Relaxed structures: Mo4SSeTe6

One point defect at a time was put into Mo4SSeTe6: Mo vacancy (site 2 of 4); S-on-Mo antisite (site 4 of 4). The perfect cell has 36 atoms. Its lattice was held, and the atoms relaxed.

Mo4SSeTe6 (P3m1), relaxed in r2SCAN+rVV10 (VASP):
{"group": "P3m1", "cell": {"a": 3.466, "c": 27.667}, "sites": [["Mo", "1a", 0, 0, 0.1146], ["Mo", "1a", 0, 0, 0.6336], ["Mo", "1b", "1/3", "2/3", 0.3745], ["Mo", "1b", "1/3", "2/3", 0.8692], ["S", "1a", 0, 0, 0.8173], ["Se", "1b", "1/3", "2/3", 0.057], ["Te", "1a", 0, 0, 0.3086], ["Te", "1a", 0, 0, 0.4407], ["Te", "1a", 0, 0, 0.9361], ["Te", "1b", "1/3", "2/3", 0.1811], ["Te", "1b", "1/3", "2/3", 0.5677], ["Te", "1b", "1/3", "2/3", 0.6998]]}

A neutral Mo vacancy (site 2 of 4) in Mo4SSeTe6 (P3m1), 36-atom cell, spin-polarized, relaxed in r2SCAN+rVV10 (VASP):
{"group": "P31m", "cell": {"a": 6.003, "c": 27.667}, "sites": [["Mo", "1a", 0, 0, 0.8858], ["Mo", "2b", "1/3", "2/3", 0.3652], ["Mo", "2b", "1/3", "2/3", 0.8858], ["Mo", "3c", 0, 0.666, 0.6264], ["Mo", "3c", 0, 0.666, 0.1306], ["S", "1a", 0, 0, 0.182], ["S", "2b", "1/3", "2/3", 0.1824], ["Se", "3c", 0, 0.6667, 0.9433], ["Te", "1a", 0, 0, 0.0637], ["Te", "1a", 0, 0, 0.5604], ["Te", "1a", 0, 0, 0.6922], ["Te", "2b", "1/3", "2/3", 0.0636], ["Te", "2b", "1/3", "2/3", 0.5601], ["Te", "2b", "1/3", "2/3", 0.6924], ["Te", "3c", 0, 0.6667, 0.8192], ["Te", "3c", 0, 0.6841, 0.4307], ["Te", "3c", 0, 0.6844, 0.2999]]}

A neutral Mo vacancy (site 2 of 4) in Mo4SSeTe6 (P3m1), 36-atom cell, spin-polarized, relaxed in rev-vdW-DF2 (VASP):
{"group": "P31m", "cell": {"a": 5.987, "c": 27.403}, "sites": [["Mo", "1a", 0, 0, 0.8855], ["Mo", "2b", "1/3", "2/3", 0.3656], ["Mo", "2b", "1/3", "2/3", 0.8855], ["Mo", "3c", 0, 0.6658, 0.6266], ["Mo", "3c", 0, 0.6659, 0.1305], ["S", "1a", 0, 0, 0.1827], ["S", "2b", "1/3", "2/3", 0.1833], ["Se", "3c", 0, 0.6667, 0.9442], ["Te", "1a", 0, 0, 0.0622], ["Te", "1a", 0, 0, 0.5593], ["Te", "1a", 0, 0, 0.6936], ["Te", "2b", "1/3", "2/3", 0.0621], ["Te", "2b", "1/3", "2/3", 0.5588], ["Te", "2b", "1/3", "2/3", 0.6938], ["Te", "3c", 0, 0.6667, 0.8176], ["Te", "3c", 0, 0.684, 0.4326], ["Te", "3c", 0, 0.6847, 0.299]]}

A neutral S-on-Mo antisite (site 4 of 4) in Mo4SSeTe6 (P3m1), 36-atom cell, relaxed in r2SCAN+rVV10 (VASP):
{"group": "P31m", "cell": {"a": 6.003, "c": 27.667}, "sites": [["Mo", "1a", 0, 0, 0.3653], ["Mo", "2b", "1/3", "2/3", 0.3653], ["Mo", "2b", "1/3", "2/3", 0.8791], ["Mo", "3c", 0, 0.6661, 0.6224], ["Mo", "3c", 0, 0.667, 0.1338], ["S", "1a", 0, 0, 0.1854], ["S", "1a", 0, 0, 0.9291], ["S", "2b", "1/3", "2/3", 0.1854], ["Se", "3c", 0, 0.6106, 0.9415], ["Te", "1a", 0, 0, 0.0666], ["Te", "1a", 0, 0, 0.5565], ["Te", "1a", 0, 0, 0.6882], ["Te", "2b", "1/3", "2/3", 0.067], ["Te", "2b", "1/3", "2/3", 0.5564], ["Te", "2b", "1/3", "2/3", 0.6885], ["Te", "3c", 0, 0.6667, 0.2994], ["Te", "3c", 0, 0.6667, 0.4313], ["Te", "3c", 0, 0.6745, 0.8134]]}

A neutral S-on-Mo antisite (site 4 of 4) in Mo4SSeTe6 (P3m1), 36-atom cell, relaxed in rev-vdW-DF2 (VASP):
{"group": "P31m", "cell": {"a": 5.987, "c": 27.403}, "sites": [["Mo", "1a", 0, 0, 0.3656], ["Mo", "2b", "1/3", "2/3", 0.3656], ["Mo", "2b", "1/3", "2/3", 0.8795], ["Mo", "3c", 0, 0.666, 0.6227], ["Mo", "3c", 0, 0.6672, 0.1336], ["S", "1a", 0, 0, 0.1861], ["S", "1a", 0, 0, 0.9243], ["S", "2b", "1/3", "2/3", 0.1861], ["Se", "3c", 0, 0.6146, 0.9431], ["Te", "1a", 0, 0, 0.0649], ["Te", "1a", 0, 0, 0.5555], ["Te", "1a", 0, 0, 0.6899], ["Te", "2b", "1/3", "2/3", 0.0655], ["Te", "2b", "1/3", "2/3", 0.5554], ["Te", "2b", "1/3", "2/3", 0.6902], ["Te", "3c", 0, 0.6667, 0.2984], ["Te", "3c", 0, 0.6667, 0.4329], ["Te", "3c", 0, 0.6754, 0.8123]]}
